Relaxed structures: Pt3Pd4Sn

In Pt3Pd4Sn, every Pd atom was replaced by Ni or Cu. Each began in the structure of Pt3Pd4Sn, and the atoms and the lattice relaxed within its symmetry.

Pt3Pd4Sn (C2/m), relaxed in PBEsol:
{"group": "C2/m", "cell": {"a": 8.729, "b": 3.968, "c": 7.908, "beta": 116.94}, "sites": [["Pd", "4i", 0.2491, 0, 0.8753], ["Pd", "4i", 0.2496, 0, 0.3727], ["Pt", "2a", 0, 0, 0], ["Pt", "4i", 0.0001, 0.5, 0.7545], ["Sn", "2c", 0, 0, 0.5]]}

Pt3Ni4Sn (C2/m), relaxed in PBEsol:
{"group": "C2/m", "cell": {"a": 8.105, "b": 3.858, "c": 7.689, "beta": 118.31}, "sites": [["Ni", "4i", 0.2471, 0, 0.3673], ["Ni", "4i", 0.2487, 0.5, 0.1215], ["Pt", "2a", 0, 0, 0], ["Pt", "4i", 0.001, 0.5, 0.2481], ["Sn", "2c", 0, 0, 0.5]]}

Pt3Cu4Sn (C2/m), relaxed in PBEsol:
{"group": "C2/m", "cell": {"a": 8.445, "b": 3.869, "c": 7.612, "beta": 116.61}, "sites": [["Cu", "4i", 0.244, 0, 0.3608], ["Cu", "4i", 0.2443, 0.5, 0.114], ["Pt", "2a", 0, 0, 0], ["Pt", "4i", 0.0032, 0.5, 0.2549], ["Sn", "2c", 0, 0, 0.5]]}

Pt3Cu4Sn (C2/m), held on the lattice of Pt3Pd4Sn, relaxed in r2SCAN:
{"group": "C2/m", "cell": {"a": 8.806, "b": 3.988, "c": 7.945, "beta": 116.84}, "sites": [["Cu", "4i", 0.2405, 0.5, 0.1087], ["Cu", "4i", 0.2411, 0, 0.3519], ["Pt", "2a", 0, 0, 0], ["Pt", "4i", 0.0041, 0.5, 0.2567], ["Sn", "2c", 0, 0, 0.5]]}

Pt3Cu4Sn (C2/m), held on the lattice of Pt3Pd4Sn, relaxed in PBEsol:
{"group": "C2/m", "cell": {"a": 8.728, "b": 3.968, "c": 7.908, "beta": 116.94}, "sites": [["Cu", "4i", 0.2416, 0.5, 0.1097], ["Cu", "4i", 0.242, 0, 0.3533], ["Pt", "2a", 0, 0, 0], ["Pt", "4i", 0.0042, 0.5, 0.2553], ["Sn", "2c", 0, 0, 0.5]]}
